Crystal record: Ba2SrSc (P4mm)

Ba2SrSc was built from Ba2SrCa (Cmm2) by replacing Ca by Sc.

PBEsol: plane-wave DFT (our DFT code), gave the structure
r2SCAN+SOC: meta-GGA DFT (our DFT code), relaxed for itself

Computing times, on virtual CPUs of a shared AMD EPYC server
Method | k-points | One run
PBEsol (our DFT code) | 10×10×3 | 39 s on 1 CPU
r2SCAN+SOC (our DFT code) | 10×10×3 | 3 min on 1 CPU
One run is the wall time to compute the 4-atom cell from scratch, at fixed geometry with those k-points, plus any analysis of its bands, orbitals and charges, which differs between methods.

The cell's proportions changed by 51% as it relaxed. The plasma energy is the unscreened one, from the bands' slopes on the Fermi surface, which was sampled on a fine grid of its own, and not on the k-mesh. It is not the plasmon's energy, which is shifted by transitions between bands. Among metals that have been measured, Drude fits to optical data mostly come within 10% of such values for simple and noble metals. They are up to about 40% lower for transition metals and their compounds, and lower still for strongly correlated ones. The mean over directions is a root mean square. The product ρλ of resistivity and mean free path follows from the Fermi surface alone, which was sampled on a fine grid of its own, and not on the k-mesh. It assumes one mean free path λ for all electrons, and gives neither ρ nor λ by itself. The smaller it is, the less resistivity a thin film's or wire's surfaces add. As a guide to real films it is rough: among metals that have been measured, fits to resistivity against thickness match it for some, and are larger for most, at times tenfold. The mean over directions is a harmonic one.

The crystal is tetragonal (P4mm). Its primitive cell in JSON:
{"lattice_angstrom": [[2.9781, -2.9781, 0.0], [2.9781, 2.9781, 0.0], [0.0, 0.0, 10.1385]], "species": ["Sc", "Sr", "Ba", "Ba"], "fractional": [[0.5, 0.5, 0.7588], [0.0, 0.0, 0.5635], [0.0, 0.0, 0.9675], [0.5, 0.5, 0.2715]]}

At 0 K, PBEsol finds an imaginary vibration in a supercell of 288 atoms, which may only come from too few k-points, though PBEsol in the program VASP finds no imaginary vibration at the zone centre. In PBEsol it is unstable against its elements.

Property | PBEsol | r2SCAN+SOC
Formation energy (eV/atom) | 0.218 | 0.242
Volume per atom (Å³) | 44.96 | 49.66
Drude plasma energy (mean over directions), in eV | 2.02 | n/a
Resistivity times mean free path, ρλ (mean over directions), in 10⁻¹⁶ Ω m² | 28.7 | n/a

It has no band gap in PBEsol. The hybrid HSE06 in our DFT code has no result, as it relaxes the parent to another structure.